Relaxed structures: NaTi2PbO6

In NaTi2PbO6, every Na atom was replaced by Li or K. Each began in the structure of NaTi2PbO6, and the atoms and the lattice relaxed within its symmetry.

NaTi2PbO6 (C2/c), unstable to distortion according to a learned potential, relaxed in PBEsol (VASP):
{"group": "C2/c", "cell": {"a": 10.43, "b": 9.941, "c": 6.23, "beta": 111.69}, "sites": [["Na", "4e", 0, 0.2349, 0.75], ["O", "8f", 0.1197, 0.4203, 0.6482], ["O", "8f", 0.1319, 0.2482, 0.1564], ["O", "8f", 0.1355, 0.0133, 0.4568], ["Pb", "4e", 0, 0.4007, 0.25], ["Ti", "8f", 0.1898, 0.0817, 0.2289]]}

LiTi2PbO6 (C2/c), unstable to distortion according to a learned potential, relaxed in PBEsol (VASP):
{"group": "C2/c", "cell": {"a": 9.337, "b": 10.399, "c": 6.178, "beta": 115.01}, "sites": [["Li", "4e", 0, 0.3041, 0.75], ["O", "8f", 0.1099, 0.2422, 0.0873], ["O", "8f", 0.1132, 0.0495, 0.4586], ["O", "8f", 0.1337, 0.4335, 0.6668], ["Pb", "4e", 0, 0.396, 0.25], ["Ti", "8f", 0.1458, 0.0808, 0.1847]]}

KTi2PbO6 (C2/c), unstable to distortion according to a learned potential, relaxed in PBEsol (VASP):
{"group": "C2/c", "cell": {"a": 10.677, "b": 10.084, "c": 6.115, "beta": 106.97}, "sites": [["K", "4e", 0, 0.1975, 0.75], ["O", "8f", 0.1129, 0.4239, 0.634], ["O", "8f", 0.1481, 0.2461, 0.2028], ["O", "8f", 0.1493, 0.0141, 0.5051], ["Pb", "4e", 0, 0.3989, 0.25], ["Ti", "8f", 0.2064, 0.0837, 0.271]]}
